Relaxed structures: W2S3Se

In W2S3Se at 1.5 GPa, every W atom was replaced by Nb, Mo or Sn. Each began in the structure of W2S3Se, and the atoms and the lattice relaxed at 1.5 GPa within its symmetry.

W2S3Se (P3m1), at 1.5 GPa, relaxed in r2SCAN+D3(BJ) (VASP):
{"group": "P3m1", "cell": {"a": 3.187, "c": 12.309}, "sites": [["S", "1b", "1/3", "2/3", 0.6175], ["S", "1c", "2/3", "1/3", 0.1266], ["S", "1c", "2/3", "1/3", 0.3788], ["Se", "1b", "1/3", "2/3", 0.8818], ["W", "1b", "1/3", "2/3", 0.2527], ["W", "1c", "2/3", "1/3", 0.7426]]}

Nb2S3Se (P3m1), at 1.5 GPa, relaxed in r2SCAN+D3(BJ) (VASP):
{"group": "P3m1", "cell": {"a": 3.346, "c": 12.096}, "sites": [["Nb", "1b", "1/3", "2/3", 0.2541], ["Nb", "1c", "2/3", "1/3", 0.7399], ["S", "1b", "1/3", "2/3", 0.6155], ["S", "1c", "2/3", "1/3", 0.1266], ["S", "1c", "2/3", "1/3", 0.3813], ["Se", "1b", "1/3", "2/3", 0.8826]]}

Nb2S3Se (P3m1), at 1.5 GPa, relaxed in PBE+D3(BJ) (VASP):
{"group": "P3m1", "cell": {"a": 3.316, "c": 11.844}, "sites": [["Nb", "1b", "1/3", "2/3", 0.2542], ["Nb", "1c", "2/3", "1/3", 0.7397], ["S", "1b", "1/3", "2/3", 0.6114], ["S", "1c", "2/3", "1/3", 0.1227], ["S", "1c", "2/3", "1/3", 0.3849], ["Se", "1b", "1/3", "2/3", 0.8871]]}

Mo2S3Se (P3m1), at 1.5 GPa, relaxed in r2SCAN+D3(BJ) (VASP):
{"group": "P3m1", "cell": {"a": 3.187, "c": 12.238}, "sites": [["Mo", "1b", "1/3", "2/3", 0.2528], ["Mo", "1c", "2/3", "1/3", 0.7424], ["S", "1b", "1/3", "2/3", 0.6173], ["S", "1c", "2/3", "1/3", 0.1266], ["S", "1c", "2/3", "1/3", 0.379], ["Se", "1b", "1/3", "2/3", 0.8818]]}

Mo2S3Se (P3m1), at 1.5 GPa, relaxed in PBE+D3(BJ) (VASP):
{"group": "P3m1", "cell": {"a": 3.165, "c": 12.018}, "sites": [["Mo", "1b", "1/3", "2/3", 0.2525], ["Mo", "1c", "2/3", "1/3", 0.7424], ["S", "1b", "1/3", "2/3", 0.614], ["S", "1c", "2/3", "1/3", 0.1231], ["S", "1c", "2/3", "1/3", 0.3821], ["Se", "1b", "1/3", "2/3", 0.8859]]}

Sn2S3Se (P3m1), at 1.5 GPa, relaxed in r2SCAN+D3(BJ) (VASP):
{"group": "P3m1", "cell": {"a": 3.597, "c": 12.053}, "sites": [["S", "1b", "1/3", "2/3", 0.6113], ["S", "1c", "2/3", "1/3", 0.1211], ["S", "1c", "2/3", "1/3", 0.3856], ["Se", "1b", "1/3", "2/3", 0.8861], ["Sn", "1b", "1/3", "2/3", 0.2537], ["Sn", "1c", "2/3", "1/3", 0.7421]]}

Sn2S3Se (P3m1), at 1.5 GPa, relaxed in PBE+D3(BJ) (VASP):
{"group": "P3m1", "cell": {"a": 3.636, "c": 11.328}, "sites": [["S", "1b", "1/3", "2/3", 0.6055], ["S", "1c", "2/3", "1/3", 0.1065], ["S", "1c", "2/3", "1/3", 0.3913], ["Se", "1b", "1/3", "2/3", 0.9008], ["Sn", "1b", "1/3", "2/3", 0.2505], ["Sn", "1c", "2/3", "1/3", 0.7454]]}
